Relaxed structures: Ba2CoAuN

In Ba2CoAuN, every Co atom was replaced by Fe or Ir. Each began in the structure of Ba2CoAuN, and the atoms and the lattice relaxed within its symmetry.

Ba2CoAuN (P4/mmm), relaxed in optB88-vdW (VASP):
{"group": "P4/mmm", "cell": {"a": 5.725, "c": 3.571}, "sites": [["Au", "1c", 0.5, 0.5, 0], ["Ba", "2e", 0, 0.5, 0.5], ["Co", "1a", 0, 0, 0], ["N", "1b", 0, 0, 0.5]]}

Ba2CoAuN (P4/mmm), relaxed in LDA (SIESTA):
{"group": "P4/mmm", "cell": {"a": 5.552, "c": 3.482}, "sites": [["Au", "1c", 0.5, 0.5, 0], ["Ba", "2e", 0, 0.5, 0.5], ["Co", "1a", 0, 0, 0], ["N", "1b", 0, 0, 0.5]]}

Ba2FeAuN (P4/mmm), spin-polarized, relaxed in PBEsol (our DFT code):
{"group": "P4/mmm", "cell": {"a": 5.661, "c": 3.536}, "sites": [["Au", "1c", 0.5, 0.5, 0], ["Ba", "2e", 0, 0.5, 0.5], ["Fe", "1a", 0, 0, 0], ["N", "1b", 0, 0, 0.5]]}

Ba2FeAuN (P4/mmm), spin-polarized, relaxed in r2SCAN+rVV10 (our DFT code):
{"group": "P4/mmm", "cell": {"a": 5.737, "c": 3.726}, "sites": [["Au", "1c", 0.5, 0.5, 0], ["Ba", "2e", 0, 0.5, 0.5], ["Fe", "1a", 0, 0, 0], ["N", "1b", 0, 0, 0.5]]}

Ba2FeAuN (P4/mmm), spin-polarized, relaxed in HSE06 (our DFT code):
{"group": "P4/mmm", "cell": {"a": 5.784, "c": 3.789}, "sites": [["Au", "1c", 0.5, 0.5, 0], ["Ba", "2e", 0, 0.5, 0.5], ["Fe", "1a", 0, 0, 0], ["N", "1b", 0, 0, 0.5]]}

Ba2IrAuN (P4/mmm), relaxed in PBEsol (our DFT code):
{"group": "P4/mmm", "cell": {"a": 5.673, "c": 3.75}, "sites": [["Au", "1c", 0.5, 0.5, 0], ["Ba", "2e", 0, 0.5, 0.5], ["Ir", "1a", 0, 0, 0], ["N", "1b", 0, 0, 0.5]]}

Ba2IrAuN (P4/mmm), relaxed in optB88-vdW (VASP):
{"group": "P4/mmm", "cell": {"a": 5.742, "c": 3.81}, "sites": [["Au", "1c", 0.5, 0.5, 0], ["Ba", "2e", 0, 0.5, 0.5], ["Ir", "1a", 0, 0, 0], ["N", "1b", 0, 0, 0.5]]}

Ba2IrAuN (P4/mmm), relaxed in r2SCAN+rVV10 (our DFT code):
{"group": "P4/mmm", "cell": {"a": 5.722, "c": 3.762}, "sites": [["Au", "1c", 0.5, 0.5, 0], ["Ba", "2e", 0, 0.5, 0.5], ["Ir", "1a", 0, 0, 0], ["N", "1b", 0, 0, 0.5]]}

Ba2IrAuN (P4/mmm), relaxed in HSE06 (our DFT code):
{"group": "P4/mmm", "cell": {"a": 5.785, "c": 3.748}, "sites": [["Au", "1c", 0.5, 0.5, 0], ["Ba", "2e", 0, 0.5, 0.5], ["Ir", "1a", 0, 0, 0], ["N", "1b", 0, 0, 0.5]]}

Ba2IrAuN (P4/mmm), relaxed in LDA (SIESTA):
{"group": "P4/mmm", "cell": {"a": 5.56, "c": 3.731}, "sites": [["Au", "1c", 0.5, 0.5, 0], ["Ba", "2e", 0, 0.5, 0.5], ["Ir", "1a", 0, 0, 0], ["N", "1b", 0, 0, 0.5]]}
